Relaxed structures: HfZrCN

In HfZrCN, one C atom in 7 was replaced by B or Ge. All runs used one cell of 28 atoms, in which the atoms and the lattice relaxed.

B substituting for C in HfZrCN (R3m), 1 in 7, relaxed in r2SCAN (VASP):
{"group": "R3", "cell": {"a": 8.65, "c": 16.055}, "sites": [["B", "3a", 0, 0, 0.9993], ["C", "9b", 0.0464, 0.2365, 0.6648], ["C", "9b", 0.1433, 0.7132, 0.9981], ["Hf", "3a", 0, 0, 0.2511], ["Hf", "9b", 0.0481, 0.2401, 0.9168], ["Hf", "9b", 0.1429, 0.714, 0.2512], ["N", "3a", 0, 0, 0.502], ["N", "9b", 0.0492, 0.2391, 0.1691], ["N", "9b", 0.1435, 0.7159, 0.5017], ["Zr", "3a", 0, 0, 0.7487], ["Zr", "9b", 0.0477, 0.2379, 0.4151], ["Zr", "9b", 0.1417, 0.7147, 0.7495]]}

B substituting for C in HfZrCN (R3m), 1 in 7, relaxed in PBEsol (VASP):
{"group": "R3", "cell": {"a": 8.596, "c": 15.935}, "sites": [["B", "3a", 0, 0, 0.0006], ["C", "9b", 0.0468, 0.8099, 0.6684], ["C", "9b", 0.1431, 0.4299, 0.0016], ["Hf", "3a", 0, 0, 0.7492], ["Hf", "9b", 0.0473, 0.8096, 0.4158], ["Hf", "9b", 0.1407, 0.4259, 0.7503], ["N", "3a", 0, 0, 0.4982], ["N", "9b", 0.049, 0.8101, 0.1652], ["N", "9b", 0.1434, 0.4277, 0.4979], ["Zr", "3a", 0, 0, 0.251], ["Zr", "9b", 0.0481, 0.8077, 0.9166], ["Zr", "9b", 0.1432, 0.4289, 0.2512]]}

Ge substituting for C in HfZrCN (R3m), 1 in 7, relaxed in r2SCAN (VASP):
{"group": "R3", "cell": {"a": 8.751, "c": 16.184}, "sites": [["C", "9b", 0.0448, 0.235, 0.6646], ["C", "9b", 0.1437, 0.7122, 0.9978], ["Ge", "3a", 0, 0, 0.9992], ["Hf", "3a", 0, 0, 0.2517], ["Hf", "9b", 0.0474, 0.256, 0.9127], ["Hf", "9b", 0.1423, 0.7112, 0.2521], ["N", "3a", 0, 0, 0.502], ["N", "9b", 0.0534, 0.2413, 0.169], ["N", "9b", 0.1451, 0.7204, 0.5022], ["Zr", "3a", 0, 0, 0.7484], ["Zr", "9b", 0.0454, 0.2361, 0.4141], ["Zr", "9b", 0.1257, 0.714, 0.7537]]}

Ge substituting for C in HfZrCN (R3m), 1 in 7, relaxed in PBEsol (VASP):
{"group": "R3", "cell": {"a": 8.695, "c": 16.06}, "sites": [["C", "9b", 0.0449, 0.2352, 0.665], ["C", "9b", 0.1435, 0.7122, 0.998], ["Ge", "3a", 0, 0, 0.9994], ["Hf", "3a", 0, 0, 0.2511], ["Hf", "9b", 0.048, 0.2564, 0.9122], ["Hf", "9b", 0.1423, 0.7111, 0.2517], ["N", "3a", 0, 0, 0.5018], ["N", "9b", 0.0535, 0.2407, 0.1684], ["N", "9b", 0.1458, 0.7203, 0.5022], ["Zr", "3a", 0, 0, 0.7489], ["Zr", "9b", 0.0452, 0.236, 0.4145], ["Zr", "9b", 0.1258, 0.7146, 0.7542]]}
